Relaxed structures: SmCo2Ge2

Films of SmCo2Ge2 with (101) faces were cut to different thicknesses. Each has the bulk's composition, and bare surfaces. The in-plane lattice was held at the bulk's, and all atoms relaxed.

SmCo2Ge2 (I4/mmm), spin-polarized, relaxed in PBEsol:
{"group": "I4/mmm", "cell": {"a": 3.931, "c": 10.271}, "sites": [["Co", "4d", 0, 0.5, 0.25], ["Ge", "4e", 0, 0, 0.3683], ["Sm", "2a", 0, 0, 0]]}

The (101) surface of SmCo2Ge2 (I4/mmm), 3.7 Å film, spin-polarized, relaxed in PBEsol:
5
Lattice="3.9309 0 0 -1.9654 5.4988 0 0 0 15.7045" pbc="T T F"
Ge 1.965 0.798 6.244
Co 0 1.366 7.197
Sm 1.965 4.093 7.852
Co 1.965 1.322 8.507
Ge 0 1.89 9.46

The (101) surface of SmCo2Ge2 (I4/mmm), 7.3 Å film, spin-polarized, relaxed in PBEsol:
10
Lattice="3.9309 0 0 -1.9654 5.4988 0 0 0 19.3759" pbc="T T F"
Ge 1.965 0.922 6.452
Co 0 1.335 7.305
Sm 1.965 3.986 7.613
Co 1.965 1.064 8.848
Ge 0 2.183 9.398
Ge 0 4.599 9.978
Co 0 0.219 10.528
Sm 1.965 2.795 11.763
Co 0 5.446 12.071
Ge 0 0.361 12.924

The (101) surface of SmCo2Ge2 (I4/mmm), 11.0 Å film, spin-polarized, relaxed in PBEsol:
15
Lattice="3.9309 0 0 -1.9654 5.4988 0 0 0 23.0473" pbc="T T F"
Ge 1.965 0.88 6.405
Co 0 1.538 7.165
Sm 1.965 4.049 7.603
Co 1.965 1.034 8.787
Ge 0 2.166 9.307
Ge 0 4.671 10.143
Co 0 0.282 10.617
Sm 1.965 2.688 11.524
Co 0 5.094 12.43
Ge 0 0.705 12.904
Ge 0 3.21 13.74
Co 1.965 4.342 14.26
Sm 1.965 1.327 15.444
Co 0 3.838 15.882
Ge 1.965 4.497 16.642
